Relaxed structures: In3SbTe2

Films of In3SbTe2 with (10-10) faces were cut to different thicknesses. Each has the bulk's composition, and bare surfaces. Indices refer to the conventional cell of the ordered crystal (P-3m1). On the cubic axes of the simpler crystal in which Sb and Te aren't told apart, (10-10) is of the type {211}. The in-plane lattice was held at the bulk's, and all atoms relaxed.

In3SbTe2 (P-3m1), relaxed in r2SCAN:
{"group": "P-3m1", "cell": {"a": 4.373, "c": 10.648}, "sites": [["In", "1a", 0, 0, 0], ["In", "2d", "1/3", "2/3", 0.6546], ["Sb", "1b", 0, 0, 0.5], ["Te", "2d", "1/3", "2/3", 0.1693]]}

In3SbTe2 (P-3m1), relaxed in PBEsol:
{"group": "P-3m1", "cell": {"a": 4.329, "c": 10.529}, "sites": [["In", "1a", 0, 0, 0], ["In", "2d", "1/3", "2/3", 0.6556], ["Sb", "1b", 0, 0, 0.5], ["Te", "2d", "1/3", "2/3", 0.1695]]}

The (10-10) surface of In3SbTe2 (P-3m1), 3.7 Å film, relaxed in r2SCAN:
6
Lattice="4.373 0 0 0 10.6481 0 0 0 15.4876" pbc="T T F"
In 0 6.31 6.058
Te 0 1.967 7.539
In 2.186 0 7.744
Sb 2.186 5.324 7.744
Te 0 8.681 7.948
In 0 4.339 9.429

The (10-10) surface of In3SbTe2 (P-3m1), 3.7 Å film, relaxed in PBEsol:
6
Lattice="4.3284 0 0 0 10.5357 0 0 0 15.4876" pbc="T T F"
In 0 6.179 6.004
Te 0 1.999 7.58
In 2.164 0 7.744
Sb 2.164 5.268 7.744
Te 0 8.537 7.908
In 0 4.356 9.483

The (10-10) surface of In3SbTe2 (P-3m1), 7.5 Å film, relaxed in r2SCAN:
12
Lattice="4.373 0 0 0 10.6481 0 0 0 19.2189" pbc="T T F"
In 0 7.263 6.019
Te 0 2.181 6.66
Sb 2.186 6.112 7.93
In 2.186 0.731 8.031
In 0 4.339 8.442
Te 0 9.316 8.359
In 2.186 6.309 10.777
Te 2.186 1.332 10.86
In 0 9.917 11.187
Sb 0 4.536 11.289
Te 2.186 8.467 12.559
In 2.186 3.385 13.2

The (10-10) surface of In3SbTe2 (P-3m1), 7.5 Å film, relaxed in PBEsol:
12
Lattice="4.3284 0 0 0 10.5357 0 0 0 19.2189" pbc="T T F"
In 0 7.136 6.034
Te 0 2.142 6.658
In 2.164 0.71 8.05
Sb 2.164 6.145 7.992
In 0 4.318 8.384
Te 0 9.179 8.356
In 2.164 6.218 10.835
Te 2.164 1.356 10.863
Sb 0 4.39 11.227
In 0 9.826 11.169
Te 2.164 8.394 12.561
In 2.164 3.399 13.185

The (10-10) surface of In3SbTe2 (P-3m1), 11.2 Å film, relaxed in r2SCAN:
18
Lattice="4.373 0 0 0 10.6481 0 0 0 22.9503" pbc="T T F"
In 0 7.039 6.339
Te 0 1.665 6.633
Sb 2.186 5.253 7.563
In 2.186 0.311 7.972
In 0 3.736 8.772
Te 0 8.893 8.945
In 2.186 6.817 9.993
Te 2.186 1.803 10.446
In 0 0 11.475
Sb 0 5.324 11.475
Te 2.186 8.845 12.505
In 2.186 3.831 12.958
Te 0 1.755 14.005
In 0 6.912 14.178
In 2.186 10.337 14.978
Sb 2.186 5.395 15.387
Te 0 8.983 16.318
In 0 3.609 16.611

The (10-10) surface of In3SbTe2 (P-3m1), 11.2 Å film, relaxed in PBEsol:
18
Lattice="4.3284 0 0 0 10.5357 0 0 0 22.9503" pbc="T T F"
In 0 6.832 6.566
Te 0 1.669 6.669
Sb 2.164 5.019 7.555
In 2.164 0.291 7.986
In 0 3.58 8.917
Te 0 8.786 8.969
In 2.164 6.71 9.934
Te 2.164 1.803 10.462
In 0 0 11.475
Sb 0 5.268 11.475
Te 2.164 8.732 12.488
In 2.164 3.826 13.016
Te 0 1.749 13.981
In 0 6.955 14.033
In 2.164 10.245 14.964
Sb 2.164 5.517 15.395
Te 0 8.867 16.281
In 0 3.703 16.384

The (10-10) surface of In3SbTe2 (P-3m1), 14.9 Å film, relaxed in r2SCAN:
24
Lattice="4.373 0 0 0 10.6481 0 0 0 26.6816" pbc="T T F"
In 0 7.07 6.302
Te 0 1.587 6.584
Sb 2.186 5.261 7.53
In 2.186 0.229 7.934
In 0 3.701 8.64
Te 0 8.863 9.007
In 2.186 6.848 9.974
Te 2.186 1.754 10.392
Sb 0 5.247 11.35
In 0 0.016 11.539
Te 2.186 8.845 12.67
In 2.186 3.78 12.811
In 0 6.868 13.87
Te 0 1.803 14.011
In 2.186 10.632 15.143
Sb 2.186 5.401 15.332
Te 0 8.894 16.289
In 0 3.8 16.707
Te 2.186 1.785 17.674
In 2.186 6.947 18.041
In 0 10.419 18.748
Sb 0 5.387 19.152
Te 2.186 9.061 20.098
In 2.186 3.578 20.38

The (10-10) surface of In3SbTe2 (P-3m1), 14.9 Å film, relaxed in PBEsol:
24
Lattice="4.3284 0 0 0 10.5357 0 0 0 26.6816" pbc="T T F"
Te 0 1.627 6.614
In 0 6.877 6.576
Sb 2.164 5.091 7.611
In 2.164 0.231 7.925
In 0 3.536 8.83
Te 0 8.802 9.048
In 2.164 6.811 9.973
Te 2.164 1.741 10.413
Sb 0 5.244 11.378
In 0 10.528 11.59
Te 2.164 8.7 12.683
In 2.164 3.739 12.776
In 0 6.797 13.905
Te 0 1.836 13.999
In 2.164 0.008 15.092
Sb 2.164 5.292 15.304
Te 0 8.795 16.269
In 0 3.725 16.708
Te 2.164 1.733 17.634
In 2.164 7 17.851
In 0 10.305 18.757
Sb 0 5.445 19.071
In 2.164 3.659 20.105
Te 2.164 8.908 20.068
